Relaxed structures: YFeO3

In YFeO3, the spins of the Fe atoms were started parallel, alternating in sign from one plane of Fe to the next, or absent. Indices refer to the conventional cell of the ordered crystal (P63/mmc). The atoms, the lattice and the sizes of the moments relaxed in each state.

YFeO3 (P63/mmc), spins ferromagnetic, unstable to distortion according to a learned potential, relaxed in r2SCAN (VASP):
{"group": "P6_3/mmc", "cell": {"a": 3.545, "c": 11.619}, "sites": [["Fe", "2c", "1/3", "2/3", 0.25], ["O", "2b", 0, 0, 0.25], ["O", "4f", "1/3", "2/3", 0.0849], ["Y", "2a", 0, 0, 0]]}

YFeO3 (P63/mmc), spins ferromagnetic, unstable to distortion according to a learned potential, relaxed in PBEsol (VASP):
{"group": "P6_3/mmc", "cell": {"a": 3.575, "c": 11.009}, "sites": [["Fe", "2c", "1/3", "2/3", 0.25], ["O", "2b", 0, 0, 0.25], ["O", "4f", "1/3", "2/3", 0.0832], ["Y", "2a", 0, 0, 0]]}

YFeO3 (P63/mmc), spins alternating (0001) planes, relaxed in r2SCAN (VASP):
{"group": "P6_3/mmc", "cell": {"a": 3.545, "c": 11.613}, "sites": [["Fe", "2d", "1/3", "2/3", 0.75], ["O", "2b", 0, 0, 0.25], ["O", "4f", "1/3", "2/3", 0.585], ["Y", "2a", 0, 0, 0]]}

YFeO3 (P63/mmc), spins alternating (0001) planes, relaxed in PBEsol (VASP):
{"group": "P6_3/mmc", "cell": {"a": 3.582, "c": 10.959}, "sites": [["Fe", "2d", "1/3", "2/3", 0.75], ["O", "2b", 0, 0, 0.25], ["O", "4f", "1/3", "2/3", 0.5829], ["Y", "2a", 0, 0, 0]]}

YFeO3 (P63/mmc), no spin, relaxed in r2SCAN (VASP):
{"group": "P6_3/mmc", "cell": {"a": 3.4, "c": 11.832}, "sites": [["Fe", "2c", "1/3", "2/3", 0.25], ["O", "2b", 0, 0, 0.25], ["O", "4f", "1/3", "2/3", 0.0904], ["Y", "2a", 0, 0, 0]]}

YFeO3 (P63/mmc), no spin, relaxed in PBEsol (VASP):
{"group": "P6_3/mmc", "cell": {"a": 3.388, "c": 11.725}, "sites": [["Fe", "2c", "1/3", "2/3", 0.25], ["O", "2b", 0, 0, 0.25], ["O", "4f", "1/3", "2/3", 0.0901], ["Y", "2a", 0, 0, 0]]}
